Relaxed structures: Sc2InGa2N5

Films of Sc2InGa2N5 were cut with (001), (010) or (100) faces. Each has the bulk's composition, and bare surfaces. Indices refer to the conventional cell of the ordered crystal (C2/m). On the tetragonal axes of the simpler crystal in which Sc and Ga aren't told apart, (001) is of the type {110}, (010) is of the type {001} and (100) is of the type {100}. The in-plane lattice was held at the bulk's, and all atoms relaxed.

Sc2InGa2N5 (C2/m), relaxed in r2SCAN (VASP):
{"group": "C2/m", "cell": {"a": 9.784, "b": 4.508, "c": 6.96, "beta": 134.31}, "sites": [["Ga", "4i", 0.1943, 0, 0.0905], ["In", "2c", 0, 0, 0.5], ["N", "2d", 0, 0.5, 0.5], ["N", "4i", 0.1031, 0, 0.2844], ["N", "4i", 0.2019, 0.5, 0.0878], ["Sc", "4i", 0.0969, 0.5, 0.2973]]}

The (001) surface of Sc2InGa2N5 (C2/m), 9.9 Å film, relaxed in r2SCAN (VASP):
20
Lattice="5.3865 -0.0002 0 -1.8862 4.0944 0 0 0 22.0514" pbc="T T F"
N 3.365 1.55 6.45
Ga 2.461 3.615 6.612
Sc -0.429 2.284 7.542
N 0.452 0.208 7.586
In 2.282 1.051 8.306
N 1.439 3.145 8.265
Sc 3.098 3.909 9.521
N 4.195 1.933 9.596
N 1.436 0.661 10.612
Ga 0.343 2.64 10.738
Ga 3.123 1.439 11.314
N 2.03 3.417 11.439
Sc 0.368 0.17 12.531
N -0.729 2.146 12.456
In 1.184 3.027 13.745
N 2.027 0.934 13.787
Sc 3.896 1.795 14.51
N 3.014 3.87 14.465
Ga 1.005 0.463 15.439
N 0.101 2.528 15.601

The (001) surface of Sc2InGa2N5 (C2/m), 9.9 Å film, relaxed in PBEsol (Quantum ESPRESSO):
20
Lattice="5.3619 0.0022 0 -1.8758 4.0718 0 0 0 22.0514" pbc="T T F"
N 3.31 1.525 6.494
Ga 2.404 3.576 6.646
N 0.412 0.19 7.616
Sc -0.466 2.253 7.586
In 2.236 1.03 8.346
N 1.393 3.11 8.32
Sc 3.057 3.876 9.538
N 4.162 1.917 9.603
N 1.423 0.656 10.604
Ga 0.347 2.628 10.709
Ga 3.105 1.431 11.342
N 2.029 3.403 11.448
N -0.71 2.141 12.448
Sc 0.395 0.182 12.513
N 2.059 0.948 13.732
In 1.216 3.028 13.706
N 3.04 3.869 14.435
Sc 3.918 1.805 14.465
Ga 1.048 0.483 15.405
N 0.142 2.533 15.558

The (010) surface of Sc2InGa2N5 (C2/m), 9.0 Å film, relaxed in r2SCAN (VASP):
40
Lattice="7.0023 -0.0023 0 -0.1221 6.9592 0 0 0 19.7366" pbc="T T F"
In 3.501 -0.001 6.425
N 1.424 0.799 6.499
Sc 6.283 1.459 6.512
N 4.169 2.22 6.53
N -0.061 3.48 6.497
N 2.711 4.737 6.53
Sc 0.597 5.498 6.512
N 5.456 6.158 6.499
Ga 2.116 2.769 6.641
Ga 4.764 4.188 6.641
N 3.501 -0.001 8.742
Ga 1.37 0.709 8.664
N 6.259 1.265 8.694
In -0.061 3.48 8.749
N 0.621 5.692 8.694
Ga 5.51 6.248 8.664
Sc 4.126 2.074 8.767
N 2.049 2.692 8.76
N 4.831 4.265 8.76
Sc 2.754 4.883 8.767
In 3.501 -0.001 10.988
N 1.391 0.787 10.976
Sc 6.316 1.402 10.969
N 4.184 2.211 11.042
N -0.061 3.48 10.995
N 2.697 4.746 11.042
Sc 0.564 5.555 10.969
N 5.489 6.17 10.976
Ga 2.07 2.77 11.073
Ga 4.81 4.187 11.073
Ga 1.324 0.71 13.095
Ga 5.556 6.247 13.095
N 3.501 -0.001 13.24
N 6.273 1.256 13.206
Sc 4.159 2.017 13.225
N 2.016 2.679 13.238
N 4.864 4.278 13.238
Sc 2.721 4.94 13.225
N 0.607 5.701 13.206
In -0.061 3.48 13.311

The (010) surface of Sc2InGa2N5 (C2/m), 9.0 Å film, relaxed in PBEsol (Quantum ESPRESSO):
40
Lattice="6.9533 0.0037 0 -0.1153 6.935 0 0 0 19.7366" pbc="T T F"
In 3.477 0.002 6.448
N 1.407 0.792 6.513
Sc 6.237 1.455 6.545
N 4.146 2.211 6.549
N -0.058 3.468 6.508
N 2.692 4.727 6.549
Sc 0.601 5.484 6.545
N 5.431 6.147 6.513
Ga 2.097 2.762 6.65
Ga 4.741 4.176 6.65
N 3.477 0.002 8.747
Ga 1.366 0.707 8.68
N 6.208 1.272 8.702
N 0.63 5.666 8.702
Ga 5.472 6.232 8.68
Sc 4.098 2.07 8.775
N 2.042 2.691 8.775
In -0.058 3.468 8.751
N 4.796 4.247 8.775
Sc 2.74 4.868 8.775
In 3.477 0.002 10.985
N 1.377 0.778 10.961
Sc 6.274 1.403 10.962
N 4.165 2.201 11.034
N -0.058 3.468 10.99
N 2.673 4.738 11.034
Sc 0.564 5.536 10.962
N 5.461 6.161 10.961
Ga 2.053 2.763 11.056
Ga 4.785 4.176 11.056
Ga 1.322 0.707 13.087
Ga 5.516 6.232 13.087
N 3.477 0.002 13.228
N 6.226 1.262 13.187
Sc 4.136 2.018 13.192
N 2.012 2.678 13.223
N 4.826 4.261 13.223
Sc 2.702 4.921 13.192
N 0.612 5.677 13.187
In -0.058 3.468 13.289

The (100) surface of Sc2InGa2N5 (C2/m), 10.4 Å film, relaxed in r2SCAN (VASP):
30
Lattice="4.508 0 0 0 6.9603 0 0 0 22.767" pbc="T T F"
N 0 2.848 6.539
Ga 2.254 2.925 6.697
N 2.254 4.746 7.298
Sc 0 4.803 7.277
In 2.254 6.849 7.876
N 0 6.83 8.006
Sc 0 1.957 8.456
N 2.254 2.076 8.527
N 0 4.147 9.313
Ga 2.254 4.154 9.333
N 2.254 6.089 10.004
Ga 0 6.156 10.021
N 0 1.17 10.682
Sc 2.254 1.26 10.688
In 0 3.36 11.383
N 2.254 3.36 11.383
Sc 2.254 5.46 12.079
N 0 5.55 12.085
Ga 0 0.564 12.746
N 2.254 0.631 12.763
Ga 2.254 2.566 13.434
N 0 2.573 13.454
N 2.254 4.644 14.24
Sc 0 4.763 14.311
N 0 6.851 14.761
In 2.254 6.831 14.891
Sc 0 1.917 15.49
N 2.254 1.974 15.469
Ga 2.254 3.795 16.07
N 0 3.872 16.228

The (100) surface of Sc2InGa2N5 (C2/m), 10.4 Å film, relaxed in PBEsol (Quantum ESPRESSO):
30
Lattice="4.4831 0 0 0 6.936 0 0 0 22.767" pbc="T T F"
N 0 2.832 6.577
Ga 2.242 2.899 6.72
N 2.242 4.725 7.316
Sc 0 4.773 7.314
In 2.242 6.82 7.894
N 0 6.8 8.022
Sc 0 1.939 8.48
N 2.242 2.061 8.56
N 0 4.12 9.321
Ga 2.242 4.131 9.345
Ga 0 6.131 10.032
N 2.242 6.071 10.016
N 0 1.17 10.679
Sc 2.242 1.256 10.689
In 0 3.348 11.383
N 2.242 3.348 11.383
Sc 2.242 5.441 12.078
N 0 5.527 12.088
Ga 0 0.565 12.735
N 2.242 0.626 12.751
N 0 2.577 13.446
Ga 2.242 2.566 13.422
N 2.242 4.635 14.207
Sc 0 4.757 14.287
N 0 6.833 14.745
In 2.242 6.813 14.873
Sc 0 1.923 15.453
N 2.242 1.972 15.451
Ga 2.242 3.798 16.047
N 0 3.865 16.19
